Relaxed structures: Zr2Se3Te

One point defect at a time was put into a sheet of Zr2Se3Te: Se vacancy (site 3 of 3); Zr vacancy (next to 4 Se and 2 Te); Zr vacancy (next to 5 Se and 1 Te). The perfect cell has 24 atoms. Its lattice was held, and the atoms relaxed.

A sheet of Zr2Se3Te, relaxed in r2SCAN:
24
Lattice="6.6936 -7.7346 0 6.6936 7.7346 0 0 0 16.4289" pbc="T T F"
Se 1.129 -0.986 6.526
Se 7.822 -0.986 6.526
Se 4.475 0.986 6.526
Se 11.169 0.986 6.526
Se 7.769 -4.819 6.553
Se 4.423 -2.916 6.553
Se 7.769 2.916 6.553
Se 4.423 4.819 6.553
Zr 6.667 -2.869 8.039
Zr 3.321 2.869 8.039
Zr 10.014 2.869 8.039
Zr 6.667 4.866 8.039
Zr 6.7 -6.793 8.055
Zr 3.354 -0.942 8.055
Zr 10.047 -0.942 8.055
Zr 6.7 0.942 8.055
Se 5.563 -0.954 9.597
Se 12.257 -0.954 9.597
Se 2.217 0.954 9.597
Se 8.91 0.954 9.597
Te 5.565 -4.851 9.907
Te 8.911 -2.883 9.907
Te 5.565 2.883 9.907
Te 8.911 4.851 9.907

A sheet of Zr2Se3Te, relaxed in PBEsol:
24
Lattice="6.535 -7.5549 0 6.535 7.5549 0 0 0 16.4289" pbc="T T F"
Se 7.588 -4.714 6.521
Se 4.321 -2.841 6.521
Se 1.104 -0.962 6.503
Se 7.639 -0.962 6.503
Se 4.371 0.962 6.503
Se 10.906 0.962 6.503
Se 7.588 2.841 6.521
Se 4.321 4.714 6.521
Zr 6.504 -2.794 8.032
Zr 3.236 2.794 8.032
Zr 9.771 2.794 8.032
Zr 6.504 4.761 8.032
Zr 6.539 -6.627 8.059
Zr 3.271 -0.928 8.059
Zr 9.806 -0.928 8.059
Zr 6.539 0.928 8.059
Se 5.433 -0.943 9.634
Se 11.968 -0.943 9.634
Se 2.166 0.943 9.634
Se 8.701 0.943 9.634
Te 5.435 -4.735 9.927
Te 8.702 -2.82 9.927
Te 5.435 2.82 9.927
Te 8.702 4.735 9.927

A neutral Se vacancy (site 3 of 3) in a sheet of Zr2Se3Te, 24-atom cell, relaxed in r2SCAN:
23
Lattice="6.6936 -7.7346 0 6.6936 7.7346 0 0 0 16.4289" pbc="T T F"
Se 10.985 0.991 6.383
Se 4.533 -3.066 6.466
Se 7.796 -0.982 6.532
Se 4.533 4.965 6.461
Se 1.187 -0.866 6.638
Se 4.369 0.979 6.608
Se 7.749 2.917 6.579
Se 7.85 -4.926 6.657
Zr 6.331 -6.792 7.876
Zr 3.557 -1.239 7.874
Zr 3.514 3.169 7.88
Zr 6.772 -2.958 8.1
Zr 9.937 -0.878 8.114
Zr 6.664 0.932 8.073
Zr 9.902 2.812 8.128
Zr 6.763 4.961 8.107
Se 5.532 -1.014 9.592
Se 12.258 -0.888 9.604
Se 8.811 0.951 9.701
Te 5.613 -4.938 9.904
Te 8.984 -2.923 9.948
Te 5.502 2.91 9.896
Te 8.986 4.922 9.951

A neutral Se vacancy (site 3 of 3) in a sheet of Zr2Se3Te, 24-atom cell, relaxed in PBEsol:
23
Lattice="6.535 -7.5549 0 6.535 7.5549 0 0 0 16.4289" pbc="T T F"
Se 10.708 0.966 6.385
Se 4.425 4.858 6.448
Se 4.425 -2.998 6.453
Se 7.612 -0.962 6.511
Se 4.279 0.955 6.541
Se 7.658 -4.811 6.607
Se 1.149 -0.844 6.591
Se 7.568 2.851 6.553
Zr 6.189 -6.631 7.887
Zr 3.475 -1.188 7.876
Zr 3.433 3.071 7.877
Zr 6.612 -2.901 8.099
Zr 9.693 -0.868 8.129
Zr 6.501 0.909 8.072
Zr 9.659 2.754 8.139
Zr 6.603 4.859 8.106
Se 5.393 -0.991 9.627
Se 11.976 -0.864 9.647
Se 8.601 0.931 9.737
Te 5.489 -4.821 9.935
Te 5.367 2.846 9.915
Te 8.783 -2.868 9.969
Te 8.781 4.809 9.968

A neutral Zr vacancy (next to 4 Se and 2 Te) in a sheet of Zr2Se3Te, 24-atom cell, relaxed in r2SCAN:
23
Lattice="6.6936 -7.7346 0 6.6936 7.7346 0 0 0 16.4289" pbc="T T F"
Se 11.175 1.203 6.44
Se 7.714 -4.749 6.53
Se 4.235 -2.882 6.481
Se 7.834 -1.006 6.542
Se 1.139 -0.861 6.546
Se 7.722 2.99 6.584
Se 4.393 4.905 6.61
Se 4.441 1.102 6.678
Zr 6.424 -2.913 7.772
Zr 10.218 -0.706 7.779
Zr 6.743 -6.581 7.991
Zr 3.364 -0.773 8.021
Zr 6.626 0.886 7.983
Zr 6.523 5.012 7.978
Zr 9.808 2.975 8.161
Se 5.614 -1.003 9.547
Se 12.158 -0.823 9.551
Se 8.938 0.907 9.559
Te 5.634 -4.683 9.878
Se 2.084 0.766 9.894
Te 8.832 4.956 9.946
Te 5.736 2.966 10.09
Te 2.983 3.183 10.116

A neutral Zr vacancy (next to 4 Se and 2 Te) in a sheet of Zr2Se3Te, 24-atom cell, relaxed in PBEsol:
23
Lattice="6.535 -7.5549 0 6.535 7.5549 0 0 0 16.4289" pbc="T T F"
Se 10.913 1.17 6.437
Se 7.552 -4.657 6.479
Se 4.162 -2.82 6.473
Se 7.644 -0.957 6.491
Se 1.124 -0.842 6.5
Se 7.559 2.924 6.55
Se 4.246 4.721 6.64
Se 4.299 1.157 6.724
Zr 6.329 -2.849 7.789
Zr 9.955 -0.699 7.805
Zr 6.595 -6.443 8
Zr 3.285 -0.768 8.02
Zr 6.479 0.873 8
Zr 6.381 4.895 7.964
Zr 9.597 2.915 8.155
Se 5.5 -0.988 9.574
Se 11.876 -0.803 9.575
Se 8.732 0.892 9.601
Te 5.53 -4.571 9.904
Se 2.016 0.68 9.932
Te 2.809 3.15 10.026
Te 8.616 4.851 9.97
Te 5.578 2.929 10.069

A neutral Zr vacancy (next to 5 Se and 1 Te) in a sheet of Zr2Se3Te, 24-atom cell, relaxed in r2SCAN:
23
Lattice="6.6936 -7.7346 0 6.6936 7.7346 0 0 0 16.4289" pbc="T T F"
Se 7.895 2.811 6.386
Se 4.286 4.807 6.433
Se 1.201 -1.05 6.517
Se 7.898 -0.959 6.496
Se 4.471 1.091 6.54
Se 7.667 -4.675 6.618
Se 4.407 -2.895 6.566
Se 11.486 0.819 6.947
Zr 6.624 4.803 7.522
Zr 6.772 0.887 7.917
Zr 10.103 2.721 7.886
Zr 6.622 -2.815 7.995
Zr 3.326 -0.783 8.033
Zr 10.084 -0.981 8.116
Zr 3.044 2.842 8.088
Se 5.614 -0.711 9.582
Se 2.278 0.94 9.628
Se 8.891 0.945 9.558
Se 5.683 5.855 9.754
Te 5.503 3.248 9.923
Te 2.583 -2.97 10.024
Te 8.773 -2.89 9.961
Te 5.055 -4.256 10.159

A neutral Zr vacancy (next to 5 Se and 1 Te) in a sheet of Zr2Se3Te, 24-atom cell, relaxed in PBEsol:
23
Lattice="6.535 -7.5549 0 6.535 7.5549 0 0 0 16.4289" pbc="T T F"
Se 7.733 2.73 6.35
Se 4.295 -2.824 6.532
Se 1.138 -0.99 6.471
Se 7.741 -0.914 6.507
Se 4.372 1.057 6.494
Se 4.216 4.688 6.453
Se 7.471 -4.568 6.578
Se 11.296 0.795 6.973
Zr 6.526 4.671 7.583
Zr 9.874 2.659 7.894
Zr 6.468 -2.719 7.984
Zr 3.225 -0.767 7.999
Zr 6.6 0.907 7.956
Zr 2.982 2.776 8.055
Zr 9.874 -0.961 8.154
Se 5.44 -0.674 9.627
Se 2.179 0.916 9.615
Se 8.703 0.927 9.606
Se 5.552 5.693 9.803
Te 5.378 3.05 9.915
Te 8.56 -2.856 9.979
Te 8.923 4.671 9.964
Te 4.93 -4.083 10.154
